Relaxed structures: Li2BiSbSe4

In Li2BiSbSe4, every Li atom was replaced by Na or Ag. Each began in the structure of Li2BiSbSe4, and the atoms and the lattice relaxed within its symmetry.

Li2BiSbSe4 (P2/m), relaxed in HSE06 (our DFT code):
{"group": "P2/m", "cell": {"a": 6.965, "b": 4.067, "c": 7.043, "beta": 109.68}, "sites": [["Bi", "1e", 0.5, 0.5, 0], ["Li", "1a", 0, 0, 0], ["Li", "1f", 0, 0.5, 0.5], ["Sb", "1g", 0.5, 0, 0.5], ["Se", "2m", 0.2387, 0, 0.7407], ["Se", "2n", 0.242, 0.5, 0.2528]]}

Li2BiSbSe4 (P2/m), relaxed in SCAN0 (VASP):
{"group": "P2/m", "cell": {"a": 6.954, "b": 4.044, "c": 7.019, "beta": 109.66}, "sites": [["Bi", "1e", 0.5, 0.5, 0], ["Li", "1a", 0, 0, 0], ["Li", "1f", 0, 0.5, 0.5], ["Sb", "1g", 0.5, 0, 0.5], ["Se", "2m", 0.239, 0, 0.7409], ["Se", "2n", 0.2422, 0.5, 0.2525]]}

Li2BiSbSe4 (P2/m), relaxed in rev-vdW-DF2 (CP2K):
{"group": "P2/m", "cell": {"a": 6.992, "b": 4.12, "c": 7.132, "beta": 109.85}, "sites": [["Bi", "1e", 0.5, 0.5, 0], ["Li", "1a", 0, 0, 0], ["Li", "1f", 0, 0.5, 0.5], ["Sb", "1g", 0.5, 0, 0.5], ["Se", "2m", 0.2319, 0, 0.7393], ["Se", "2n", 0.2347, 0.5, 0.2496]]}

Na2BiSbSe4 (P2/m), relaxed in PBEsol (our DFT code):
{"group": "P2/m", "cell": {"a": 7.148, "b": 4.131, "c": 7.402, "beta": 108.79}, "sites": [["Bi", "1f", 0, 0.5, 0.5], ["Na", "1a", 0, 0, 0], ["Na", "1e", 0.5, 0.5, 0], ["Sb", "1g", 0.5, 0, 0.5], ["Se", "2m", 0.2517, 0, 0.7384], ["Se", "2n", 0.2603, 0.5, 0.2648]]}

Na2BiSbSe4 (P2/m), relaxed in r2SCAN (our DFT code):
{"group": "P2/m", "cell": {"a": 7.206, "b": 4.163, "c": 7.435, "beta": 108.85}, "sites": [["Bi", "1f", 0, 0.5, 0.5], ["Na", "1a", 0, 0, 0], ["Na", "1e", 0.5, 0.5, 0], ["Sb", "1g", 0.5, 0, 0.5], ["Se", "2m", 0.2512, 0, 0.7388], ["Se", "2n", 0.2596, 0.5, 0.2641]]}

Ag2BiSbSe4 (P2/m), unstable to distortion according to a learned potential, relaxed in PBEsol (our DFT code):
{"group": "P2/m", "cell": {"a": 6.799, "b": 4.116, "c": 7.095, "beta": 110.2}, "sites": [["Ag", "1a", 0, 0, 0], ["Ag", "1f", 0, 0.5, 0.5], ["Bi", "1e", 0.5, 0.5, 0], ["Sb", "1g", 0.5, 0, 0.5], ["Se", "2m", 0.2324, 0, 0.7406], ["Se", "2n", 0.2353, 0.5, 0.2507]]}

Ag2BiSbSe4 (P2/m), unstable to distortion according to a learned potential, relaxed in r2SCAN (our DFT code):
{"group": "P2/m", "cell": {"a": 6.993, "b": 4.14, "c": 7.156, "beta": 109.79}, "sites": [["Ag", "1a", 0, 0, 0], ["Ag", "1f", 0, 0.5, 0.5], ["Bi", "1e", 0.5, 0.5, 0], ["Sb", "1g", 0.5, 0, 0.5], ["Se", "2m", 0.2404, 0, 0.7432], ["Se", "2n", 0.2432, 0.5, 0.2529]]}

Ag2BiSbSe4 (P2/m), unstable to distortion according to a learned potential, relaxed in SCAN0 (VASP):
{"group": "P2/m", "cell": {"a": 7.028, "b": 4.09, "c": 7.12, "beta": 109.79}, "sites": [["Ag", "1a", 0, 0, 0], ["Ag", "1f", 0, 0.5, 0.5], ["Bi", "1e", 0.5, 0.5, 0], ["Sb", "1g", 0.5, 0, 0.5], ["Se", "2m", 0.2448, 0, 0.7431], ["Se", "2n", 0.2477, 0.5, 0.2531]]}

Ag2BiSbSe4 (P2/m), unstable to distortion according to a learned potential, relaxed in rev-vdW-DF2 (CP2K):
{"group": "P2/m", "cell": {"a": 6.981, "b": 4.198, "c": 7.242, "beta": 110.11}, "sites": [["Ag", "1a", 0, 0, 0], ["Ag", "1f", 0, 0.5, 0.5], ["Bi", "1e", 0.5, 0.5, 0], ["Sb", "1g", 0.5, 0, 0.5], ["Se", "2m", 0.2345, 0, 0.7416], ["Se", "2n", 0.2369, 0.5, 0.2505]]}
